Li4Mg2SiGeO8 (Pm)

Li4Mg2SiGeO8 was built from Li2CdGeO4 (Pmn21) by replacing 50% of the Ge by Si in an ordered pattern, then replacing Cd by Mg.

The DFT code relaxed the cell in PBEsol, with the DFT code's soft PAW datasets, plane waves to 420 eV, Gaussian smearing of 0.02 eV. That geometry also served for r2SCAN. A copy was also relaxed with the machine-learned potential MACE-MPA-0.

Computing times, on virtual CPUs of a shared Intel Xeon (Granite Rapids) server
Method | k-points | One run
PBEsol | 5×4×4 | 2.1 min on 1 CPU
r2SCAN | 5×4×4 | 45 s on 1 CPU
MACE-MPA-0 | n/a | under 1 s on 1 CPU
One run is the wall time to compute the 16-atom cell from scratch, at fixed geometry with those k-points, plus any analysis of its bands, orbitals and charges, which differs between methods.

The crystal is monoclinic (Pm). Its primitive cell in POSCAR format:
Li4Mg2SiGeO8
1.0
0 0.0038 4.9418
-6.2386 0 0
0 -5.4333 -0.0039
Li O Si Ge Mg
4 8 1 1 2
Direct
0.991 0.245 0.6685
0.4909 0.7572 0.334
0.991 0.755 0.6685
0.4909 0.2428 0.334
0.593 0 0.1147
0.1516 0 0.8287
0.0893 0.5 0.8635
0.6239 0.5 0.1748
0.095 0.2663 0.3268
0.5915 0.218 0.6845
0.5915 0.782 0.6845
0.095 0.7337 0.3268
0.4844 0 0.8265
0.9819 0.5 0.1752
0.4916 0.5 0.8308
0.9916 0 0.1582

Li has 4 O at 1.93 to 1.99 Å; Mg has 4 O at 1.96 to 2.00 Å; Si has 4 O at 1.64 to 1.65 Å.

At 0 K, MACE-MPA-0 finds no imaginary vibration in a supercell of 32 atoms.

Property | PBEsol | MACE-MPA-0 | r2SCAN
Band gap (eV) | 4.21 | n/a | 4.99
Formation energy (eV/atom) | −2.435 | −2.524 | n/a
Volume per atom (Å³) | 10.47 | 10.98 | n/a
Bulk modulus (GPa) | n/a | 86 | n/a
Harmonic-mean electron mass (m_e) | 0.469 | n/a | 0.482

In PBEsol the gap is nearly direct; the valence edge is mainly O p.